Relaxed structures: RuAl2

A uniaxial stress strained RuAl2 along [010]. Positive strain is tensile. The atoms and the rest of the lattice relaxed, so that the only stress is the imposed one.

RuAl2 (Fddd), relaxed in HSE06 (our DFT code):
{"group": "Fddd", "origin": 2, "cell": {"a": 4.692, "b": 7.966, "c": 8.749}, "sites": [["Al", "16f", 0.125, 0.2965, 0.125], ["Ru", "8b", 0.125, 0.125, 0.625]]}

RuAl2 (Fddd), +1.2% uniaxial strain along [010], relaxed in HSE06 (our DFT code):
{"group": "Fddd", "origin": 2, "cell": {"a": 4.684, "b": 8.061, "c": 8.73}, "sites": [["Al", "16f", 0.125, 0.2964, 0.125], ["Ru", "8b", 0.125, 0.125, 0.625]]}

RuAl2 (Fddd), +1.2% uniaxial strain along [010], relaxed in PBEsol (our DFT code):
{"group": "Fddd", "origin": 2, "cell": {"a": 4.692, "b": 8.071, "c": 8.751}, "sites": [["Al", "16f", 0.125, 0.296, 0.125], ["Ru", "8b", 0.125, 0.125, 0.625]]}

RuAl2 (Fddd), +1.2% uniaxial strain along [010], relaxed in r2SCAN (our DFT code):
{"group": "Fddd", "origin": 2, "cell": {"a": 4.698, "b": 8.075, "c": 8.765}, "sites": [["Al", "16f", 0.125, 0.2959, 0.125], ["Ru", "8b", 0.125, 0.125, 0.625]]}

RuAl2 (Fddd), +1.2% uniaxial strain along [010], relaxed in AM05 (VASP):
{"group": "Fddd", "origin": 2, "cell": {"a": 4.692, "b": 8.057, "c": 8.753}, "sites": [["Al", "16f", 0.125, 0.2958, 0.125], ["Ru", "8b", 0.125, 0.125, 0.625]]}

RuAl2 (Fddd), +2.4% uniaxial strain along [010], relaxed in HSE06 (our DFT code):
{"group": "Fddd", "origin": 2, "cell": {"a": 4.675, "b": 8.157, "c": 8.712}, "sites": [["Al", "16f", 0.125, 0.2962, 0.125], ["Ru", "8b", 0.125, 0.125, 0.625]]}

RuAl2 (Fddd), +2.4% uniaxial strain along [010], relaxed in PBEsol (our DFT code):
{"group": "Fddd", "origin": 2, "cell": {"a": 4.683, "b": 8.167, "c": 8.734}, "sites": [["Al", "16f", 0.125, 0.2958, 0.125], ["Ru", "8b", 0.125, 0.125, 0.625]]}

RuAl2 (Fddd), +2.4% uniaxial strain along [010], relaxed in r2SCAN (our DFT code):
{"group": "Fddd", "origin": 2, "cell": {"a": 4.688, "b": 8.171, "c": 8.748}, "sites": [["Al", "16f", 0.125, 0.2957, 0.125], ["Ru", "8b", 0.125, 0.125, 0.625]]}

RuAl2 (Fddd), +2.4% uniaxial strain along [010], relaxed in AM05 (VASP):
{"group": "Fddd", "origin": 2, "cell": {"a": 4.683, "b": 8.153, "c": 8.736}, "sites": [["Al", "16f", 0.125, 0.2957, 0.125], ["Ru", "8b", 0.125, 0.125, 0.625]]}

RuAl2 (Fddd), +3.6% uniaxial strain along [010], relaxed in HSE06 (our DFT code):
{"group": "Fddd", "origin": 2, "cell": {"a": 4.667, "b": 8.253, "c": 8.695}, "sites": [["Al", "16f", 0.125, 0.296, 0.125], ["Ru", "8b", 0.125, 0.125, 0.625]]}

RuAl2 (Fddd), +3.6% uniaxial strain along [010], relaxed in PBEsol (our DFT code):
{"group": "Fddd", "origin": 2, "cell": {"a": 4.674, "b": 8.263, "c": 8.717}, "sites": [["Al", "16f", 0.125, 0.2956, 0.125], ["Ru", "8b", 0.125, 0.125, 0.625]]}

RuAl2 (Fddd), +3.6% uniaxial strain along [010], relaxed in r2SCAN (our DFT code):
{"group": "Fddd", "origin": 2, "cell": {"a": 4.679, "b": 8.267, "c": 8.732}, "sites": [["Al", "16f", 0.125, 0.2955, 0.125], ["Ru", "8b", 0.125, 0.125, 0.625]]}

RuAl2 (Fddd), +3.6% uniaxial strain along [010], relaxed in AM05 (VASP):
{"group": "Fddd", "origin": 2, "cell": {"a": 4.673, "b": 8.248, "c": 8.72}, "sites": [["Al", "16f", 0.125, 0.2955, 0.125], ["Ru", "8b", 0.125, 0.125, 0.625]]}

RuAl2 (Fddd), +3.6% uniaxial strain along [010], other dimensions held, relaxed in HSE06 (our DFT code):
{"group": "Fddd", "origin": 2, "cell": {"a": 4.692, "b": 8.253, "c": 8.75}, "sites": [["Al", "16f", 0.125, 0.2963, 0.125], ["Ru", "8b", 0.125, 0.125, 0.625]]}

RuAl2 (Fddd), +3.6% uniaxial strain along [010], other dimensions held, relaxed in PBEsol (our DFT code):
{"group": "Fddd", "origin": 2, "cell": {"a": 4.701, "b": 8.263, "c": 8.769}, "sites": [["Al", "16f", 0.125, 0.2959, 0.125], ["Ru", "8b", 0.125, 0.125, 0.625]]}

RuAl2 (Fddd), +3.6% uniaxial strain along [010], other dimensions held, relaxed in r2SCAN (our DFT code):
{"group": "Fddd", "origin": 2, "cell": {"a": 4.707, "b": 8.267, "c": 8.783}, "sites": [["Al", "16f", 0.125, 0.2958, 0.125], ["Ru", "8b", 0.125, 0.125, 0.625]]}

RuAl2 (Fddd), +3.6% uniaxial strain along [010], other dimensions held, relaxed in AM05 (VASP):
{"group": "Fddd", "origin": 2, "cell": {"a": 4.701, "b": 8.248, "c": 8.77}, "sites": [["Al", "16f", 0.125, 0.2958, 0.125], ["Ru", "8b", 0.125, 0.125, 0.625]]}
